Relaxed structures: RuSi

In RuSi, one Ru atom in 16 was replaced by Li, V or Zn. All runs used one cell of 32 atoms, in which the atoms and the lattice relaxed.

Li substituting for Ru in RuSi (Pm-3m), 1 in 16, relaxed in r2SCAN:
{"group": "Fm-3m", "cell": {"a": 11.642}, "sites": [["Li", "4a", 0, 0, 0], ["Ru", "4b", 0, 0, 0.5], ["Ru", "8c", 0.25, 0.25, 0.25], ["Ru", "24d", 0, 0.25, 0.25], ["Ru", "24e", 0, 0, 0.2481], ["Si", "32f", 0.1237, 0.1237, 0.1237], ["Si", "32f", 0.1252, 0.1252, 0.3748]]}

Li substituting for Ru in RuSi (Pm-3m), 1 in 16, relaxed in PBEsol:
{"group": "Fm-3m", "cell": {"a": 11.632}, "sites": [["Li", "4a", 0, 0, 0], ["Ru", "4b", 0, 0, 0.5], ["Ru", "8c", 0.25, 0.25, 0.25], ["Ru", "24d", 0, 0.25, 0.25], ["Ru", "24e", 0, 0, 0.2482], ["Si", "32f", 0.1238, 0.1238, 0.1238], ["Si", "32f", 0.1252, 0.1252, 0.3748]]}

V substituting for Ru in RuSi (Pm-3m), 1 in 16, relaxed in r2SCAN:
{"group": "Fm-3m", "cell": {"a": 11.653}, "sites": [["Ru", "4b", 0, 0, 0.5], ["Ru", "8c", 0.25, 0.25, 0.25], ["Ru", "24d", 0, 0.25, 0.25], ["Ru", "24e", 0, 0, 0.2535], ["Si", "32f", 0.123, 0.123, 0.123], ["Si", "32f", 0.1248, 0.1248, 0.3752], ["V", "4a", 0, 0, 0]]}

V substituting for Ru in RuSi (Pm-3m), 1 in 16, relaxed in PBEsol:
{"group": "Fm-3m", "cell": {"a": 11.638}, "sites": [["Ru", "4b", 0, 0, 0.5], ["Ru", "8c", 0.25, 0.25, 0.25], ["Ru", "24d", 0, 0.25, 0.25], ["Ru", "24e", 0, 0, 0.2532], ["Si", "32f", 0.1232, 0.1232, 0.1232], ["Si", "32f", 0.1248, 0.1248, 0.3752], ["V", "4a", 0, 0, 0]]}

Zn substituting for Ru in RuSi (Pm-3m), 1 in 16, relaxed in r2SCAN:
{"group": "Fm-3m", "cell": {"a": 11.679}, "sites": [["Ru", "4b", 0, 0, 0.5], ["Ru", "8c", 0.25, 0.25, 0.25], ["Ru", "24d", 0, 0.25, 0.25], ["Ru", "24e", 0, 0, 0.2486], ["Si", "32f", 0.1245, 0.1245, 0.3755], ["Si", "32f", 0.1263, 0.1263, 0.1263], ["Zn", "4a", 0, 0, 0]]}

Zn substituting for Ru in RuSi (Pm-3m), 1 in 16, relaxed in PBEsol:
{"group": "Fm-3m", "cell": {"a": 11.667}, "sites": [["Ru", "4b", 0, 0, 0.5], ["Ru", "8c", 0.25, 0.25, 0.25], ["Ru", "24d", 0, 0.25, 0.25], ["Ru", "24e", 0, 0, 0.2487], ["Si", "32f", 0.1245, 0.1245, 0.3755], ["Si", "32f", 0.1264, 0.1264, 0.1264], ["Zn", "4a", 0, 0, 0]]}
